ScNbMnFe (F-43m)

This crystal was modelled from ZrNbMnFe (F-43m) by replacing Zr by Sc.

Method
We optimised the atoms and lattice with plane-wave PBEsol in GPAW, keeping the symmetry. For comparison we relaxed it with the machine-learned potential PET-OMat-S.

Computing times, on virtual CPUs of a shared Intel Xeon server
Method | k-points | One run
PBEsol (GPAW) | 10×10×10 | 2.3 min on 2 CPUs
PET-OMat-S | n/a | under 1 s on 1 CPU
One run is the wall time to compute the 4-atom cell from scratch, at fixed geometry with those k-points, plus any analysis of its bands, orbitals and charges, which differs between methods.

The formation energy's elemental references include antiferromagnetic fcc Mn. The Fermi velocity is from interpolated bands, which at times puts it 10 to 20% too low. The density of states is a broadened average over interpolated bands, and can be 20% or more from the value at the Fermi level itself. Bulk ScNbMnFe was computed with parallel spins. At its relaxed geometry under PBEsol, the lower of two antiparallel starts ends within 15 meV per magnetic atom, so the true order is left open.

Structure
The crystal is cubic (F-43m). Its primitive cell in fractional coordinates:
a, b, c = 4.304, 4.304, 4.304 Å; α, β, γ = 60°, 60°, 60°
Mn 0.75 0.75 0.75
Fe 0.25 0.25 0.25
Sc 0 0 0
Nb 0.5 0.5 0.5

Stability
At 0 K, PBEsol finds no imaginary vibration at the zone centre.

Properties
Property | PBEsol | PET-OMat-S
Formation energy (eV/atom) | −0.092 | −0.070
Spin moment per atom (μB) | 0.11 | n/a
Volume per atom (Å³) | 14.09 | 14.68
Bulk modulus (GPa) | 180 | 155
Density of states at E_F (states/eV per atom) | 0.92 | n/a
Shear modulus (GPa) | 70 | 61
Debye temperature from elasticity (K) | 428 | 401
Highest phonon at Γ (cm⁻¹) | 295 | 281
Mean Fermi velocity (10⁵ m/s) | 3.0 | n/a

It has no band gap in PBEsol, and the states at the Fermi level are mainly Mn d and Fe d. RPA@PBEsol in the program VASP has no result, as its orbitals don't keep the cell's spin state.